Relaxed structures: As2S3

A uniaxial stress strained a sheet of As2S3 in its plane, at right angles to a shortest lattice vector. Positive strain is tensile. The atoms and the rest of the lattice relaxed, so that the only stress is the imposed one.

A sheet of As2S3, -1% uniaxial strain in its plane, at right angles to a shortest lattice vector, relaxed in PBEsol (VASP):
10
Lattice="-0.0011 5.8798 0 -8.4315 0.0002 0 0 0 15.5966" pbc="T T F"
S -7.559 0.664 6.512
S -3.339 4.583 6.512
As -1.249 1.326 7.026
As -5.463 3.924 7.022
S -4.704 1.942 7.822
S -0.488 3.305 7.829
As -6.667 1.021 8.571
As -2.453 4.227 8.574
S -1.52 0.37 9.069
S -5.735 4.878 9.065

A sheet of As2S3, +1% uniaxial strain in its plane, at right angles to a shortest lattice vector, relaxed in PBEsol (VASP):
10
Lattice="0.0008 5.8354 0 -8.6019 -0.0026 0 0 0 15.5966" pbc="T T F"
S -7.703 0.665 6.526
S -3.411 4.541 6.527
As -1.238 1.295 7.012
As -5.545 3.908 7.023
S -4.827 1.915 7.827
S -0.526 3.293 7.809
As -6.798 1.026 8.579
As -2.494 4.18 8.573
S -1.556 0.367 9.059
S -5.86 4.839 9.069

A sheet of As2S3, +2% uniaxial strain in its plane, at right angles to a shortest lattice vector, relaxed in PBEsol (VASP):
10
Lattice="-0.0012 5.8136 0 -8.687 0.0004 0 0 0 15.5966" pbc="T T F"
S -7.787 0.667 6.534
S -3.437 4.521 6.533
As -1.241 1.283 7.018
As -5.581 3.908 7.011
S -4.89 1.903 7.807
S -0.547 3.285 7.819
As -6.861 1.032 8.576
As -2.52 4.157 8.579
S -1.579 0.365 9.066
S -5.92 4.823 9.06

A sheet of As2S3, +2% uniaxial strain in its plane, at right angles to a shortest lattice vector, other dimensions held, relaxed in PBEsol (VASP):
10
Lattice="0.0033 5.8615 0 -8.687 -0.0064 0 0 0 15.5966" pbc="T T F"
S -7.786 0.672 6.531
S -3.438 4.549 6.53
As -1.241 1.289 7.02
As -5.581 3.939 7.016
S -4.892 1.933 7.816
S -0.549 3.292 7.825
As -6.859 1.036 8.572
As -2.517 4.191 8.576
S -1.571 0.348 9.06
S -5.909 4.878 9.057
